Ga4In (C2/m)

Ga4In was modelled from Ga4Sn (C2/m) by replacing Sn by In.

Method
Structure relaxed by PBEsol in our DFT code. Relaxed separately: the machine-learned potential PET-OMat-S.

Computing times, on virtual CPUs of a shared AMD EPYC server
Method | k-points | One run
PBEsol (our DFT code) | 10×10×7 | 57 s on 1 CPU
r2SCAN (our DFT code) | 10×10×7 | 44 s on 1 CPU
OFR2 (VASP) | 10×10×7 | not given
HSE06 (our DFT code) | 8×8×6 | 62 s on 4 CPUs
PET-OMat-S | n/a | under 1 s on 1 CPU
One run is the wall time to compute the 5-atom cell from scratch, at fixed geometry with those k-points, plus any analysis of its bands, orbitals and charges, which differs between methods.

PBEsol: This metal's shear constants change too much with the k-mesh or smearing to give. The plasma energy is the unscreened one, from the bands' slopes on the Fermi surface, which was sampled on a fine grid of its own, and not on the k-mesh. It is not the plasmon's energy, which is shifted by transitions between bands. Among metals that have been measured, Drude fits to optical data mostly come within 10% of such values for simple and noble metals. They are up to about 40% lower for transition metals and their compounds, and lower still for strongly correlated ones. The mean over directions is a root mean square. The product ρλ of resistivity and mean free path follows from the Fermi surface alone, which was sampled on a fine grid of its own, and not on the k-mesh. It assumes one mean free path λ for all electrons, and gives neither ρ nor λ by itself. The smaller it is, the less resistivity a thin film's or wire's surfaces add. As a guide to real films it is rough: among metals that have been measured, fits to resistivity against thickness match it for some, and are larger for most, at times tenfold. The mean over directions is a harmonic one.

Structure
data_Ga4In
_symmetry_space_group_name_H-M 'C2/m'
_symmetry_Int_Tables_number 12
_cell_length_a 7.951
_cell_length_b 4.177
_cell_length_c 6.379
_cell_angle_alpha 90
_cell_angle_beta 102.98
_cell_angle_gamma 90
loop_
_atom_site_label
_atom_site_fract_x
_atom_site_fract_y
_atom_site_fract_z
Ga1 0.2888 0 0.6697
Ga2 0.3841 0 0.2835
In1 0 0 0

Properties
Property | Method and value
Formation energy (eV/atom) | PBEsol gives 0.037, PET-OMat-S gives 0.031
Volume per atom (Å³) | PBEsol gives 20.65, PET-OMat-S gives 21.86
Drude plasma energy (mean over directions), in eV | PBEsol gives 7.31
Resistivity times mean free path, ρλ (mean over directions), in 10⁻¹⁶ Ω m² | PBEsol gives 10.7

It has no band gap in PBEsol. It has none in HSE06 either. BLYP in the program VASP disagrees on the volume per atom, giving 25.66 Å³.

Stability
At 0 K, PBEsol finds no imaginary vibration in a supercell of 160 atoms, though PET-OMat-S finds a vibration that is very soft or unstable. In PBEsol it is unstable against its elements.